Relaxed structures: Mn4CuAl5

In Mn4CuAl5, every Cu atom was replaced by Ni, Ag or Au. Each began in the structure of Mn4CuAl5, and the atoms and the lattice relaxed within its symmetry.

Mn4AuAl5 (P4/mmm), spin-polarized, unstable to distortion according to a learned potential, relaxed in r2SCAN (VASP) (doubtful):
{"group": "P4/mmm", "cell": {"a": 2.772, "c": 18.208}, "sites": [["Al", "1d", 0.5, 0.5, 0.5], ["Al", "2h", 0.5, 0.5, 0.112], ["Al", "2h", 0.5, 0.5, 0.3068], ["Au", "1a", 0, 0, 0], ["Mn", "2g", 0, 0, 0.208], ["Mn", "2g", 0, 0, 0.4034]]}
